Relaxed structures: Bi2Te2Se

In Bi2Te2Se, every Bi atom was replaced by As, In or Sb. Each began in the structure of Bi2Te2Se, and the atoms and the lattice relaxed within its symmetry.

Bi2Te2Se (Immm), relaxed in vdW-DF-cx (VASP):
{"group": "Immm", "cell": {"a": 4.217, "b": 6.251, "c": 12.476}, "sites": [["Bi", "4i", 0, 0, 0.1662], ["Se", "2b", 0, 0.5, 0.5], ["Te", "4j", 0, 0.5, 0.1519]]}

Bi2Te2Se (Immm), relaxed in r2SCAN+SOC (our DFT code):
{"group": "Immm", "cell": {"a": 4.273, "b": 6.335, "c": 12.756}, "sites": [["Bi", "4i", 0, 0, 0.1629], ["Se", "2b", 0, 0.5, 0.5], ["Te", "4j", 0, 0.5, 0.1598]]}

Bi2Te2Se (Immm), relaxed in HISS (our DFT code):
{"group": "Immm", "cell": {"a": 4.243, "b": 6.253, "c": 12.863}, "sites": [["Bi", "4i", 0, 0, 0.1591], ["Se", "2b", 0, 0.5, 0.5], ["Te", "4j", 0, 0.5, 0.1683]]}

As2Te2Se (Immm), unstable to distortion according to a learned potential, relaxed in PBEsol (our DFT code):
{"group": "Immm", "cell": {"a": 3.853, "b": 5.75, "c": 11.519}, "sites": [["As", "4i", 0, 0, 0.1666], ["Se", "2b", 0, 0.5, 0.5], ["Te", "4j", 0, 0.5, 0.1569]]}

As2Te2Se (Immm), unstable to distortion according to a learned potential, relaxed in vdW-DF-cx (VASP):
{"group": "Immm", "cell": {"a": 3.869, "b": 5.777, "c": 11.571}, "sites": [["As", "4i", 0, 0, 0.1676], ["Se", "2b", 0, 0.5, 0.5], ["Te", "4j", 0, 0.5, 0.1549]]}

As2Te2Se (Immm), unstable to distortion according to a learned potential, relaxed in r2SCAN+SOC (our DFT code):
{"group": "Immm", "cell": {"a": 3.896, "b": 5.825, "c": 11.75}, "sites": [["As", "4i", 0, 0, 0.1655], ["Se", "2b", 0, 0.5, 0.5], ["Te", "4j", 0, 0.5, 0.1614]]}

As2Te2Se (Immm), unstable to distortion according to a learned potential, relaxed in HISS (our DFT code):
{"group": "Immm", "cell": {"a": 3.866, "b": 5.731, "c": 11.667}, "sites": [["As", "4i", 0, 0, 0.1658], ["Se", "2b", 0, 0.5, 0.5], ["Te", "4j", 0, 0.5, 0.1625]]}

As2Te2Se (Immm), unstable to distortion according to a learned potential, relaxed in LDA (CP2K):
{"group": "Immm", "cell": {"a": 3.84, "b": 5.747, "c": 11.481}, "sites": [["As", "4i", 0, 0, 0.166], ["Se", "2b", 0, 0.5, 0.5], ["Te", "4j", 0, 0.5, 0.1567]]}

Sb2Te2Se (Immm), relaxed in vdW-DF-cx (VASP):
{"group": "Immm", "cell": {"a": 4.101, "b": 6.116, "c": 12.198}, "sites": [["Sb", "4i", 0, 0, 0.1663], ["Se", "2b", 0, 0.5, 0.5], ["Te", "4j", 0, 0.5, 0.1521]]}

Sb2Te2Se (Immm), relaxed in r2SCAN+SOC (our DFT code):
{"group": "Immm", "cell": {"a": 4.15, "b": 6.17, "c": 12.41}, "sites": [["Sb", "4i", 0, 0, 0.1633], ["Se", "2b", 0, 0.5, 0.5], ["Te", "4j", 0, 0.5, 0.16]]}

Sb2Te2Se (Immm), relaxed in HISS (our DFT code):
{"group": "Immm", "cell": {"a": 4.128, "b": 6.091, "c": 12.35}, "sites": [["Sb", "4i", 0, 0, 0.1626], ["Se", "2b", 0, 0.5, 0.5], ["Te", "4j", 0, 0.5, 0.1622]]}

Sb2Te2Se (Immm), relaxed in LDA (CP2K):
{"group": "Immm", "cell": {"a": 4.082, "b": 6.105, "c": 12.08}, "sites": [["Sb", "4i", 0, 0, 0.1659], ["Se", "2b", 0, 0.5, 0.5], ["Te", "4j", 0, 0.5, 0.1534]]}
